Monoclinic La4BiAsSb2 from first principles

This crystal was derived from La4PAsSb2 (P2/m) by replacing P by Bi.

The geometry is from r2SCAN (our DFT code, 500 eV cutoff) under symmetry constraints. Values from PBEsol (our DFT code), the machine-learned potential PET-OMAD-S and N12 (VASP) follow a separate relaxation.

Computing times, on virtual CPUs of a shared Intel Xeon server
Method | k-points | One run
r2SCAN (our DFT code) | 5×9×5 | 2.6 min on 1 CPU
PBEsol (our DFT code) | 5×9×5 | 2.2 min on 1 CPU
N12 (VASP) | 5×9×5 | not given
r2SCAN+D3(BJ)-ATM+SOC (our DFT code) | 5×9×5 | 2.7 min on 6 CPUs
HSE06 (our DFT code) | 4×7×4 | 2.9 min on 4 CPUs
HISS+SOC (our DFT code) | 4×7×4 | 6.7 min on 16 CPUs
PET-OMAD-S | n/a | under 1 s on 1 CPU
One run is the wall time to compute the 8-atom cell from scratch, at fixed geometry with those k-points, plus any analysis of its bands, orbitals and charges, which differs between methods.

N12 is a nonseparable gradient functional of the Minnesota family, fitted to molecules and solids. The density of states is a broadened average over interpolated bands, and can be 20% or more from the value at the Fermi level itself.

Property | Method and value
Formation energy (eV/atom) | r2SCAN gives −1.531, PBEsol gives −1.253, PET-OMAD-S gives −1.085, N12 gives −1.161
Volume per atom (Å³) | r2SCAN gives 34.32, PBEsol gives 32.69, PET-OMAD-S gives 33.33, N12 gives 32.73
Bulk modulus (GPa) | PBEsol gives 59, PET-OMAD-S gives 51
Density of states at E_F (states/eV per atom) | r2SCAN gives 0.07, PBEsol gives 0.14, N12 gives 0.16
Shear modulus (GPa) | PBEsol gives 32, PET-OMAD-S gives 15
Debye temperature from elasticity (K) | PBEsol gives 224, PET-OMAD-S gives 157
Highest phonon at Γ (cm⁻¹) | r2SCAN gives 153, PBEsol gives 152, PET-OMAD-S gives 145

It has no band gap in r2SCAN. It has none in HSE06 or HISS+SOC either.

At 0 K, r2SCAN finds no imaginary vibration at the zone centre, though PET-OMAD-S finds a vibration that is very soft or unstable.

The crystal is monoclinic (P2/m). Its primitive cell in POSCAR format:
La4BiAsSb2
1.0
-2.6229 0 -7.5246
0 4.5906 0
7.9572 0 0.0276
Bi As Sb La
1 1 2 4
Direct
0.5 0 0.5
0 0.5 0.5
0 0 0
0.5 0.5 0
0.239 0 0.7416
0.761 0 0.2584
0.2421 0.5 0.2525
0.7579 0.5 0.7475